CuCoW2O8 (C2/c)

The starting structure is that of CuInW2O8 (C2/c), with In replaced by Co.

VASP relaxed the atoms and the lattice in PBE+U, with PBE PAW potentials (O, Co, Cu, W_sv), a 520 eV cutoff, Gaussian smearing of 0.05 eV, U = 3.32 eV on Co d, U = 6.2 eV on W d and 3×3×5 k-points along the computed cell's own vectors. r2SCAN was run once at that geometry, with no U, from the same starting spins. The spins are collinear and spin–orbit coupling is left out, so no moment has an orbital part. An atom's moment is the part within a sphere round it, so the atoms' moments needn't add up to the cell's. In a test, such moments on V to Ni lay typically 0.2 to 0.4 μB from measured ordered moments. In a test, a search of spin orders like the one below ended with antiparallel spins for three in four known antiferromagnets, and with parallel ones for seven in eight ferromagnets.

Computing times, on virtual CPUs of a shared server
Method | k-points | Work | Runs | Total CPU time
PBE+U (VASP) | 3×3×5 | 1 cell of 24 atoms, relaxed | 14 | 13 h
r2SCAN (VASP) | 3×3×5 | 1 cell of 24 atoms, fixed geometry | 1 | 84 min
A total includes any relaxation, mostly from another method's geometry, and further runs for band edges, spin states, other properties or references, whose cells and meshes can differ.

In a metal, r2SCAN tends to overstate moments. The PBE+U formation energy is against the pure elements, each relaxed by the same method but with no U on Co or W. It includes the fitted corrections of Wang et al. (2021) that the Materials Project uses: −0.687 eV for each O, −1.638 eV for each Co and −4.438 eV for each W. In a test on known compounds, such values lay typically 0.05 eV per atom from measured enthalpies, and over 0.18 in one case of ten. It doesn't show whether the crystal is stable against other compounds.

The crystal is monoclinic (C2/c). Its 24-atom cell in extended XYZ format, in Å:
24
Lattice="4.6938 -5.8287 -0.0157 4.6938 5.8287 -0.0157 -0.2059 0 5.017" pbc="T T T"
O 5.833 3.687 0.474
O 5.898 -0.622 2.758
O 3.18 -0.622 4.736
O 5.662 2.168 2.904
O 3.52 -2.168 2.082
O 5.765 -2.168 0.395
O 5.73 -3.687 2.982
O 1.318 0.642 0.377
O 6.001 0.622 0.25
O 7.864 -0.642 4.608
O 3.283 0.622 2.228
O 3.452 3.687 2.003
O 3.349 -3.687 4.512
O 1.215 -0.642 2.886
O 3.417 2.168 4.59
O 7.967 0.642 2.1
Co 4.642 -3.806 1.239
Co 4.539 3.806 3.747
Cu 4.642 1.971 1.239
Cu 4.539 -1.971 3.747
W 6.876 0.981 3.69
W 2.305 -0.981 1.296
W 6.979 -0.981 1.181
W 2.203 0.981 3.805

Spin moments in μB, in the same order of atoms:
PBE+U: −0.04 0.03 0.03 −0.09 0.09 0.09 0.04 0.02 −0.03 −0.02 −0.03 −0.04 0.04 −0.02 −0.09 0.02 2.74 −2.74 −0.61 0.61 0.00 0.00 0.00 0.00
r2SCAN: −0.04 0.03 0.03 −0.06 0.06 0.06 0.04 0.00 −0.03 0.00 −0.03 −0.04 0.04 0.00 −0.06 0.00 −0.99 1.03 −0.66 0.66 0.00 −0.01 −0.01 0.00

Property | Method and value
Net spin moment of the 24-atom cell | PBE+U gives 0.00 μB, r2SCAN gives 0.03 μB
Formation energy | PBE+U gives −1.821 eV/atom
Volume | PBE+U gives 11.44 Å³ per atom

In PBE+U the state given has antiparallel spins that cancel, and no gap or one of under 0.1 eV. Its spins started with sizes of 0.6 μB on Co and 1 μB on Cu. The crystal was first relaxed from a start with parallel spins, and two other patterns of signs were then tried at that geometry. The lower lay 24 meV per atom of Co or Cu below the first state, so it was relaxed in its turn and is the one given. The first had parallel spins, with a net moment of 8.00 μB for this cell. An order that wasn't tried may lie lower. The relaxation kept the symmetry of the atoms and their starting spins. Any distortions of under 0.02 Å were then averaged out. r2SCAN reached another spin state than PBE+U did.